Relaxed structures: Ga5As4Sb

Films of Ga5As4Sb with (010) faces were cut to different thicknesses. Each has the bulk's composition, and bare surfaces. Indices refer to the conventional cell of the ordered crystal (Cm). On the cubic axes of the simpler crystal in which As and Sb aren't told apart, (010) is of the type {110}. The in-plane lattice was held at the bulk's, and all atoms relaxed.

Ga5As4Sb (Cm), relaxed in PBE (GPAW):
{"group": "Cm", "cell": {"a": 13.732, "b": 4.148, "c": 10.143, "beta": 119.57}, "sites": [["As", "2a", 0.1031, 0.5, 0.1529], ["As", "2a", 0.1968, 0, 0.5417], ["As", "2a", 0.4022, 0, 0.3581], ["As", "2a", 0.4973, 0.5, 0.7471], ["Ga", "2a", 0.0103, 0, 0.0022], ["Ga", "2a", 0.0979, 0.5, 0.397], ["Ga", "2a", 0.1908, 0, 0.7836], ["Ga", "2a", 0.3027, 0.5, 0.2144], ["Ga", "2a", 0.3981, 0, 0.6025], ["Sb", "2a", 0.3006, 0.5, 0.9503]]}

The (010) surface of Ga5As4Sb (Cm), 4.1 Å film, relaxed in PBE (GPAW):
20
Lattice="12.4163 -0.0038 0 -2.7565 9.7636 0 0 0 15.0739" pbc="T T F"
Sb 6.686 6.41 5.97
As 10.881 0.606 6.281
As 5.256 2.457 6.276
As 1.155 8.358 6.335
As -0.179 4.495 6.351
Ga 6.418 8.795 7.145
Ga 4.971 4.752 7.175
Ga 3.688 0.853 7.34
Ga 10.593 2.867 7.269
Ga -0.482 6.764 7.309
Ga 8.518 5.733 7.734
Ga 7.105 1.881 7.765
Ga 3.007 7.751 7.805
Ga 1.588 3.916 7.929
Ga -2.615 9.635 7.899
As 8.742 3.474 8.739
As 4.651 9.375 8.722
As 3.295 5.49 8.793
As 10.086 7.337 8.798
Sb 1.856 1.53 9.104

The (010) surface of Ga5As4Sb (Cm), 6.2 Å film, relaxed in PBE (GPAW):
30
Lattice="12.4163 -0.0038 0 -2.7565 9.7636 0 0 0 17.1478" pbc="T T F"
Sb 6.938 6.334 6.123
As 11.02 0.539 6.292
As 5.591 2.393 6.293
As -0.03 4.443 6.298
As 1.461 8.206 6.305
Ga 3.781 0.811 6.864
Ga 10.551 2.889 6.928
Ga 4.969 4.712 6.892
Ga -0.487 6.795 6.927
Ga 6.38 8.823 6.885
Ga 12.033 0.05 8.574
Sb 1.86 1.531 8.574
Ga 6.661 2.038 8.574
As 8.769 3.477 8.574
Ga 1.057 4.11 8.574
As 3.241 5.413 8.574
Ga 8.083 5.917 8.574
As 10.137 7.407 8.574
Ga 2.566 7.866 8.574
As 4.627 9.374 8.574
Ga 10.551 2.889 10.22
Ga -0.487 6.795 10.221
Ga 3.781 0.811 10.284
Ga 4.969 4.712 10.256
Ga 6.38 8.823 10.263
As -0.03 4.443 10.85
As 1.461 8.206 10.843
As 11.02 0.539 10.856
As 5.591 2.393 10.855
Sb 6.938 6.334 11.025

The (010) surface of Ga5As4Sb (Cm), 8.3 Å film, relaxed in PBE (GPAW):
40
Lattice="12.4163 -0.0038 0 -2.7565 9.7636 0 0 0 19.2217" pbc="T T F"
Sb 6.916 6.345 6.069
As 11.016 0.52 6.291
As 5.595 2.407 6.292
As -0.039 4.434 6.273
As 1.479 8.21 6.277
Ga 3.831 0.796 6.937
Ga 10.615 2.851 7.042
Ga 5.023 4.713 6.997
Ga -0.412 6.771 7.012
Ga 6.425 8.797 7.006
Ga 1.182 4.065 8.431
Ga 8.224 5.856 8.384
Ga 6.751 2.019 8.487
Ga 2.653 7.859 8.471
Ga 9.404 9.747 8.461
Sb 1.934 1.506 8.618
As 3.291 5.416 8.63
As 10.222 7.364 8.619
As 8.848 3.435 8.657
As 4.678 9.365 8.665
As 10.878 0.532 10.592
As 5.392 2.484 10.603
As -0.152 4.485 10.556
Sb 6.764 6.386 10.603
As 1.262 8.319 10.565
Ga -0.835 6.903 10.735
Ga 3.394 0.976 10.837
Ga 10.239 2.975 10.751
Ga 4.574 4.867 10.761
Ga 6.012 8.945 10.791
Ga 7.174 1.887 12.21
Ga 1.595 3.918 12.216
Ga 3.029 7.734 12.18
Ga -2.563 9.596 12.225
Ga 8.661 5.676 12.284
As 9.065 3.327 12.945
As 3.43 5.404 12.931
As -1.991 7.291 12.929
As 4.791 9.314 12.948
Sb 2.086 1.465 13.153
